Relaxed structures: CoPdNi5

Films of CoPdNi5 with (11-20) faces were cut to different thicknesses. Each has the bulk's composition, and bare surfaces. The in-plane lattice was held at the bulk's, and all atoms relaxed.

CoPdNi5 (R3m), spin-polarized, relaxed in r2SCAN:
{"group": "R3m", "cell": {"a": 2.53, "c": 42.91}, "sites": [["Co", "3a", 0, 0, 0.7136], ["Ni", "3a", 0, 0, 0.0006], ["Ni", "3a", 0, 0, 0.1392], ["Ni", "3a", 0, 0, 0.2874], ["Ni", "3a", 0, 0, 0.4265], ["Ni", "3a", 0, 0, 0.5753], ["Pd", "3a", 0, 0, 0.8573]]}

The (11-20) surface of CoPdNi5 (R3m), 3.8 Å film, spin-polarized, relaxed in PBEsol:
21
Lattice="14.278 0 0 -0.4432 4.3345 0 0 0 15.5156" pbc="T T F"
Pd 5.829 2.795 6.351
Ni 10.222 0.274 6.633
Ni 1.911 0.965 6.637
Ni 8.118 1.51 6.615
Ni 14.024 2.16 6.631
Ni 3.549 4.069 6.621
Co 11.907 3.4 6.658
Pd 6.06 0.629 7.758
Co 12.127 1.224 7.758
Ni 3.818 1.925 7.758
Ni 10.012 2.458 7.758
Ni 1.657 3.121 7.758
Ni 7.849 3.658 7.758
Ni 13.816 4.321 7.758
Ni 10.222 0.274 8.882
Ni 1.911 0.965 8.879
Ni 8.118 1.51 8.901
Ni 14.024 2.16 8.885
Co 11.907 3.4 8.858
Ni 3.549 4.069 8.894
Pd 5.829 2.795 9.165

The (11-20) surface of CoPdNi5 (R3m), 3.8 Å film, spin-polarized, relaxed in r2SCAN:
21
Lattice="14.378 0.0021 0 -0.4457 4.3586 0 0 0 15.5156" pbc="T T F"
Pd 5.851 2.856 6.34
Ni 10.295 0.265 6.628
Ni 1.942 0.953 6.638
Ni 8.175 1.533 6.598
Ni 14.128 2.173 6.629
Ni 3.573 4.073 6.621
Co 11.994 3.408 6.665
Pd 6.108 0.687 7.758
Co 12.218 1.224 7.758
Ni 3.828 1.905 7.758
Ni 10.065 2.469 7.758
Ni 1.672 3.12 7.758
Ni 7.895 3.704 7.758
Ni -0.442 4.335 7.758
Ni 10.295 0.265 8.888
Ni 1.942 0.953 8.878
Ni 8.175 1.533 8.918
Ni 14.128 2.173 8.887
Co 11.994 3.408 8.851
Ni 3.573 4.073 8.894
Pd 5.851 2.856 9.176

The (11-20) surface of CoPdNi5 (R3m), 5.0 Å film, spin-polarized, relaxed in PBEsol:
28
Lattice="14.278 0 0 -0.4432 4.3345 0 0 0 16.7733" pbc="T T F"
Pd 5.827 2.791 6.269
Ni 10.241 0.277 6.683
Ni 1.896 0.953 6.676
Ni 8.126 1.508 6.667
Ni 14.025 2.187 6.692
Co 11.902 3.395 6.732
Ni 3.546 4.059 6.664
Ni 14.264 0.005 7.708
Pd 6.055 0.624 7.682
Co 12.133 1.228 7.723
Ni 3.803 1.916 7.705
Ni 9.991 2.457 7.723
Ni 1.681 3.118 7.742
Ni 7.853 3.656 7.703
Ni 1.903 0.951 9.032
Co 11.912 3.396 9.05
Ni 10.212 0.29 9.051
Ni 8.074 1.489 9.07
Ni 14.043 2.172 9.065
Pd 5.833 2.791 9.091
Ni 3.582 4.084 9.069
Co 12.124 1.228 10.042
Ni 14.246 0.019 10.082
Ni 3.767 1.892 10.11
Ni 10.019 2.444 10.09
Ni 1.675 3.12 10.097
Ni 7.904 3.675 10.107
Pd 6.049 0.623 10.504

The (11-20) surface of CoPdNi5 (R3m), 5.0 Å film, spin-polarized, relaxed in r2SCAN:
28
Lattice="14.378 0.0021 0 -0.4457 4.3586 0 0 0 16.7733" pbc="T T F"
Pd 5.867 2.803 6.24
Ni 8.179 1.511 6.635
Ni 3.57 4.088 6.638
Ni 10.303 0.27 6.683
Ni 1.907 0.987 6.661
Ni 14.14 2.206 6.687
Co 11.991 3.408 6.745
Ni 14.375 0.013 7.702
Pd 6.095 0.625 7.671
Co 12.217 1.232 7.698
Ni 3.84 1.9 7.676
Ni 10.043 2.469 7.724
Ni 1.708 3.149 7.733
Ni 7.893 3.689 7.71
Ni 10.265 0.29 9.05
Ni 1.931 0.969 9.041
Ni 8.116 1.51 9.064
Ni 14.152 2.192 9.071
Pd 5.873 2.804 9.103
Co 11.994 3.411 9.075
Ni 3.617 4.079 9.098
Co 12.213 1.229 10.028
Ni 14.363 0.027 10.086
Ni 3.793 1.908 10.136
Ni 10.08 2.449 10.091
Ni 1.684 3.167 10.112
Ni 7.956 3.69 10.138
Pd 6.09 0.623 10.533

The (11-20) surface of CoPdNi5 (R3m), 6.3 Å film, spin-polarized, relaxed in PBEsol:
35
Lattice="14.278 0 0 -0.4432 4.3345 0 0 0 18.0311" pbc="T T F"
Pd 5.828 2.79 6.241
Ni 8.141 1.54 6.648
Ni 10.247 0.301 6.688
Ni 1.886 0.936 6.685
Ni 14.02 2.165 6.693
Co 11.91 3.402 6.719
Ni 3.523 4.035 6.65
Pd 6.056 0.623 7.6
Ni 3.802 1.889 7.711
Ni 10.007 2.476 7.75
Ni 7.862 3.69 7.717
Co 12.127 1.23 7.773
Ni 1.667 3.1 7.762
Ni 13.818 4.328 7.751
Ni 10.201 0.29 9.016
Ni 1.926 0.95 9.016
Ni 8.092 1.531 9.016
Ni 14.037 2.163 9.016
Pd 5.828 2.788 9.016
Co 11.912 3.403 9.016
Ni 3.573 4.049 9.016
Co 12.127 1.23 10.258
Ni 3.802 1.889 10.32
Ni 10.007 2.476 10.281
Ni 1.667 3.1 10.269
Ni 7.862 3.69 10.314
Ni 13.818 4.328 10.28
Pd 6.056 0.623 10.431
Ni 10.247 0.301 11.344
Ni 1.886 0.936 11.346
Ni 14.02 2.165 11.338
Co 11.91 3.402 11.312
Ni 8.141 1.54 11.383
Ni 3.523 4.035 11.381
Pd 5.828 2.79 11.79

The (11-20) surface of CoPdNi5 (R3m), 6.3 Å film, spin-polarized, relaxed in r2SCAN:
35
Lattice="14.378 0.0021 0 -0.4457 4.3586 0 0 0 18.0311" pbc="T T F"
Pd 5.864 2.801 6.205
Ni 8.206 1.543 6.586
Ni 3.533 4.05 6.567
Ni 10.306 0.289 6.688
Ni 1.91 0.957 6.675
Ni 14.127 2.197 6.687
Co 12 3.43 6.722
Pd 6.089 0.621 7.578
Ni 3.829 1.898 7.695
Ni 10.076 2.469 7.748
Ni 1.683 3.14 7.749
Ni 7.911 3.695 7.696
Ni -0.001 0.008 7.755
Co 12.221 1.243 7.759
Ni 10.246 0.276 9.016
Ni 1.961 0.979 9.016
Ni 8.124 1.527 9.016
Ni 14.143 2.196 9.016
Pd 5.871 2.8 9.016
Co 11.996 3.428 9.016
Ni 3.607 4.065 9.016
Ni -0.001 0.008 10.276
Co 12.221 1.243 10.272
Ni 3.829 1.898 10.337
Ni 10.076 2.469 10.283
Ni 1.683 3.14 10.282
Ni 7.911 3.695 10.335
Pd 6.089 0.621 10.453
Ni 10.306 0.289 11.344
Ni 14.127 2.197 11.344
Co 12 3.43 11.309
Ni 1.91 0.957 11.357
Ni 8.206 1.543 11.445
Ni 3.533 4.05 11.464
Pd 5.864 2.801 11.826
